Relaxed structures: MgScIr4

A uniaxial stress strained MgScIr4 along [111]. Positive strain is tensile. The atoms and the rest of the lattice relaxed, so that the only stress is the imposed one.

MgScIr4 (F-43m), relaxed in r2SCAN:
{"group": "F-43m", "cell": {"a": 7.336}, "sites": [["Ir", "16e", 0.1248, 0.1248, 0.6248], ["Mg", "4c", 0.25, 0.25, 0.25], ["Sc", "4a", 0, 0, 0]]}

MgScIr4 (F-43m), -1% uniaxial strain along [111], relaxed in r2SCAN:
{"group": "R3m", "cell": {"a": 5.203, "c": 12.58}, "sites": [["Ir", "3a", 0, 0, 0.3751], ["Ir", "9b", 0.167, 0.3339, 0.2083], ["Mg", "3a", 0, 0, 0.7495], ["Sc", "3a", 0, 0, 0.0005]]}

MgScIr4 (F-43m), -1% uniaxial strain along [111], relaxed in PBEsol:
{"group": "R3m", "cell": {"a": 5.183, "c": 12.533}, "sites": [["Ir", "3a", 0, 0, 0.375], ["Ir", "9b", 0.1669, 0.3338, 0.2083], ["Mg", "3a", 0, 0, 0.7496], ["Sc", "3a", 0, 0, 0.0005]]}

MgScIr4 (F-43m), -1% uniaxial strain along [111], relaxed in HSE06:
{"group": "R3m", "cell": {"a": 5.188, "c": 12.545}, "sites": [["Ir", "3a", 0, 0, 0.3751], ["Ir", "9b", 0.167, 0.334, 0.2083], ["Mg", "3a", 0, 0, 0.7495], ["Sc", "3a", 0, 0, 0.0005]]}

MgScIr4 (F-43m), -0.5% uniaxial strain along [111], relaxed in r2SCAN:
{"group": "R3m", "cell": {"a": 5.195, "c": 12.643}, "sites": [["Ir", "3a", 0, 0, 0.3751], ["Ir", "9b", 0.1669, 0.3338, 0.2083], ["Mg", "3a", 0, 0, 0.7497], ["Sc", "3a", 0, 0, 0.0003]]}

MgScIr4 (F-43m), -0.5% uniaxial strain along [111], relaxed in PBEsol:
{"group": "R3m", "cell": {"a": 5.175, "c": 12.596}, "sites": [["Ir", "3a", 0, 0, 0.3751], ["Ir", "9b", 0.1669, 0.3337, 0.2083], ["Mg", "3a", 0, 0, 0.7498], ["Sc", "3a", 0, 0, 0.0002]]}

MgScIr4 (F-43m), -0.5% uniaxial strain along [111], relaxed in HSE06:
{"group": "R3m", "cell": {"a": 5.18, "c": 12.608}, "sites": [["Ir", "3a", 0, 0, 0.3752], ["Ir", "9b", 0.167, 0.3339, 0.2083], ["Mg", "3a", 0, 0, 0.7497], ["Sc", "3a", 0, 0, 0.0003]]}

MgScIr4 (F-43m), +0.5% uniaxial strain along [111], relaxed in r2SCAN:
{"group": "R3m", "cell": {"a": 5.18, "c": 12.77}, "sites": [["Ir", "3a", 0, 0, 0.3752], ["Ir", "9b", 0.1669, 0.3337, 0.2083], ["Mg", "3a", 0, 0, 0.7503], ["Sc", "3a", 0, 0, 0.9997]]}

MgScIr4 (F-43m), +0.5% uniaxial strain along [111], relaxed in PBEsol:
{"group": "R3m", "cell": {"a": 5.161, "c": 12.722}, "sites": [["Ir", "3a", 0, 0, 0.3752], ["Ir", "9b", 0.1668, 0.3336, 0.2083], ["Mg", "3a", 0, 0, 0.7502], ["Sc", "3a", 0, 0, 0.9998]]}

MgScIr4 (F-43m), +0.5% uniaxial strain along [111], relaxed in HSE06:
{"group": "R3m", "cell": {"a": 5.166, "c": 12.735}, "sites": [["Ir", "3a", 0, 0, 0.3752], ["Ir", "9b", 0.1669, 0.3338, 0.2082], ["Mg", "3a", 0, 0, 0.7503], ["Sc", "3a", 0, 0, 0.9997]]}

MgScIr4 (F-43m), +1% uniaxial strain along [111], relaxed in r2SCAN:
{"group": "R3m", "cell": {"a": 5.173, "c": 12.834}, "sites": [["Ir", "3a", 0, 0, 0.3753], ["Ir", "9b", 0.1668, 0.3337, 0.2083], ["Mg", "3a", 0, 0, 0.7505], ["Sc", "3a", 0, 0, 0.9994]]}

MgScIr4 (F-43m), +1% uniaxial strain along [111], relaxed in PBEsol:
{"group": "R3m", "cell": {"a": 5.154, "c": 12.786}, "sites": [["Ir", "3a", 0, 0, 0.6248], ["Ir", "9b", 0.0002, 0.5001, 0.1251], ["Mg", "3a", 0, 0, 0.2495], ["Sc", "3a", 0, 0, 0.0005]]}

MgScIr4 (F-43m), +1% uniaxial strain along [111], relaxed in HSE06:
{"group": "R3m", "cell": {"a": 5.159, "c": 12.798}, "sites": [["Ir", "3a", 0, 0, 0.6247], ["Ir", "9b", 0.0004, 0.5002, 0.1251], ["Mg", "3a", 0, 0, 0.2494], ["Sc", "3a", 0, 0, 0.0006]]}

MgScIr4 (F-43m), +1% uniaxial strain along [111], other dimensions held, relaxed in r2SCAN:
{"group": "R3m", "cell": {"a": 5.188, "c": 12.834}, "sites": [["Ir", "3a", 0, 0, 0.6247], ["Ir", "9b", 0.0004, 0.5002, 0.1251], ["Mg", "3a", 0, 0, 0.2496], ["Sc", "3a", 0, 0, 0.0005]]}

MgScIr4 (F-43m), +1% uniaxial strain along [111], other dimensions held, relaxed in PBEsol:
{"group": "R3m", "cell": {"a": 5.168, "c": 12.786}, "sites": [["Ir", "3a", 0, 0, 0.3752], ["Ir", "9b", 0.1668, 0.3336, 0.2083], ["Mg", "3a", 0, 0, 0.7504], ["Sc", "3a", 0, 0, 0.9996]]}

MgScIr4 (F-43m), +1% uniaxial strain along [111], other dimensions held, relaxed in HSE06:
{"group": "R3m", "cell": {"a": 5.173, "c": 12.798}, "sites": [["Ir", "3a", 0, 0, 0.6247], ["Ir", "9b", 0.0004, 0.5002, 0.1251], ["Mg", "3a", 0, 0, 0.2495], ["Sc", "3a", 0, 0, 0.0005]]}
